Relaxed structures: In3GaAl2As6

In In3GaAl2As6, one In atom in 9 (site 3 of 3) was replaced by Mg or Bi. All runs used one cell of 36 atoms, in which the atoms and the lattice relaxed.

In3GaAl2As6 (P3m1), relaxed in PBEsol (GPAW):
{"group": "P3m1", "cell": {"a": 4.143, "c": 20.513}, "sites": [["Al", "1b", "1/3", "2/3", 0.1611], ["Al", "1c", "2/3", "1/3", 0.6691], ["As", "1b", "1/3", "2/3", 0.2811], ["As", "1b", "1/3", "2/3", 0.6325], ["As", "1b", "1/3", "2/3", 0.9652], ["As", "1c", "2/3", "1/3", 0.1243], ["As", "1c", "2/3", "1/3", 0.4564], ["As", "1c", "2/3", "1/3", 0.789], ["Ga", "1c", "2/3", "1/3", 0.0034], ["In", "1b", "1/3", "2/3", 0.5041], ["In", "1b", "1/3", "2/3", 0.8369], ["In", "1c", "2/3", "1/3", 0.3288]]}

Mg substituting for In (site 3 of 3) in In3GaAl2As6 (P3m1), 1 in 9, relaxed in PBEsol (GPAW):
{"group": "P31m", "cell": {"a": 7.137, "c": 20.623}, "sites": [["Al", "1a", 0, 0, 0.1589], ["Al", "2b", "1/3", "2/3", 0.1606], ["Al", "3c", 0, 0.6652, 0.6708], ["As", "1a", 0, 0, 0.2794], ["As", "1a", 0, 0, 0.6332], ["As", "1a", 0, 0, 0.9658], ["As", "2b", "1/3", "2/3", 0.2806], ["As", "2b", "1/3", "2/3", 0.6323], ["As", "2b", "1/3", "2/3", 0.9639], ["As", "3c", 0, 0.665, 0.1238], ["As", "3c", 0, 0.6675, 0.4559], ["As", "3c", 0, 0.6753, 0.789], ["Ga", "3c", 0, 0.6683, 0.0027], ["In", "1a", 0, 0, 0.5066], ["In", "2b", "1/3", "2/3", 0.5055], ["In", "2b", "1/3", "2/3", 0.8351], ["In", "3c", 0, 0.6676, 0.3293], ["Mg", "1a", 0, 0, 0.8412]]}

Bi substituting for In (site 3 of 3) in In3GaAl2As6 (P3m1), 1 in 9, spin-polarized, relaxed in PBEsol (GPAW):
{"group": "P31m", "cell": {"a": 7.206, "c": 20.679}, "sites": [["Al", "1a", 0, 0, 0.1592], ["Al", "2b", "1/3", "2/3", 0.1639], ["Al", "3c", 0, 0.6635, 0.6651], ["As", "1a", 0, 0, 0.279], ["As", "1a", 0, 0, 0.6324], ["As", "1a", 0, 0, 0.9774], ["As", "2b", "1/3", "2/3", 0.2828], ["As", "2b", "1/3", "2/3", 0.629], ["As", "2b", "1/3", "2/3", 0.9671], ["As", "3c", 0, 0.6482, 0.7843], ["As", "3c", 0, 0.663, 0.1267], ["As", "3c", 0, 0.6687, 0.4554], ["Bi", "1a", 0, 0, 0.8375], ["Ga", "3c", 0, 0.6634, 0.0066], ["In", "1a", 0, 0, 0.504], ["In", "2b", "1/3", "2/3", 0.501], ["In", "2b", "1/3", "2/3", 0.8396], ["In", "3c", 0, 0.6696, 0.3283]]}
